Relaxed structures: Cs2SnCl6

The amount of Ba in Cs2SnCl6 was varied, by putting it in place of one Cs atom in cells of 36 and 18 atoms. In each cell the atoms and the lattice relaxed.

Ba substituting for Cs in Cs2SnCl6 (Fm-3m), 12.5% Ba, relaxed in r2SCAN (VASP):
{"group": "P-43m", "cell": {"a": 10.362}, "sites": [["Ba", "1b", 0.5, 0.5, 0.5], ["Cl", "12i", 0.0163, 0.2558, 0.2558], ["Cl", "12i", 0.2623, 0.2623, 0.4964], ["Cs", "1a", 0, 0, 0], ["Cs", "3c", 0, 0.5, 0.5], ["Cs", "3d", 0, 0, 0.5], ["Sn", "4e", 0.2553, 0.2553, 0.2553]]}

Ba substituting for Cs in Cs2SnCl6 (Fm-3m), 12.5% Ba, relaxed in PBEsol (VASP):
{"group": "P-43m", "cell": {"a": 10.237}, "sites": [["Ba", "1b", 0.5, 0.5, 0.5], ["Cl", "12i", 0.014, 0.256, 0.256], ["Cl", "12i", 0.2632, 0.2632, 0.4991], ["Cs", "1a", 0, 0, 0], ["Cs", "3c", 0, 0.5, 0.5], ["Cs", "3d", 0, 0, 0.5], ["Sn", "4e", 0.2557, 0.2557, 0.2557]]}

Ba substituting for Cs in Cs2SnCl6 (Fm-3m), 25% Ba, relaxed in r2SCAN (VASP):
18
Lattice="-0.0291 -5.1978 -5.1888 0.0008 -5.1519 5.1431 -10.2958 -0.0284 -0.0299" pbc="T T T"
Sn -0.116 -5.19 -5.17
Cl -7.839 -5.205 -5.136
Cs -7.849 -7.808 -2.625
Cs -2.588 -7.774 -2.615
Cl -0.339 -5.035 -2.582
Cs -7.779 -2.626 -2.611
Cl -4.94 -5.093 -2.467
Cl -7.544 -5.209 -0.095
Cl -0.153 -2.602 -0.101
Cl -5.043 -7.652 0.003
Sn -5.104 -5.195 -0.016
Cl -5.06 -2.737 -0.03
Cl -0.266 -7.746 0.086
Cl -2.649 -5.208 0.112
Cl -5.135 -5.253 2.444
Cl -0.092 -5.24 2.549
Ba -2.344 -7.572 2.634
Cl -2.695 -5.299 4.95

Ba substituting for Cs in Cs2SnCl6 (Fm-3m), 25% Ba, relaxed in PBEsol (VASP):
18
Lattice="-0.0431 -5.1217 -5.1347 0.0039 -5.0805 5.0936 -10.1996 -0.0391 -0.0468" pbc="T T T"
Cl -7.78 -5.164 -5.078
Sn -0.141 -5.119 -5.116
Cs -2.568 -7.658 -2.587
Cs -7.717 -2.606 -2.612
Cl -0.384 -4.95 -2.544
Cl -4.795 -4.883 -2.46
Cl -5.046 -7.573 -0.121
Cl -7.496 -5.124 -0.136
Cl -0.181 -2.59 -0.124
Sn -5.054 -5.122 -0.017
Cl -0.267 -7.618 0.095
Cl -5.019 -2.67 0.076
Cl -2.601 -5.182 0.172
Cl -5.098 -5.292 2.443
Cl -0.076 -5.162 2.512
Cs -7.751 -2.613 2.53
Ba -2.327 -7.436 2.601
Cl -2.685 -5.228 4.866
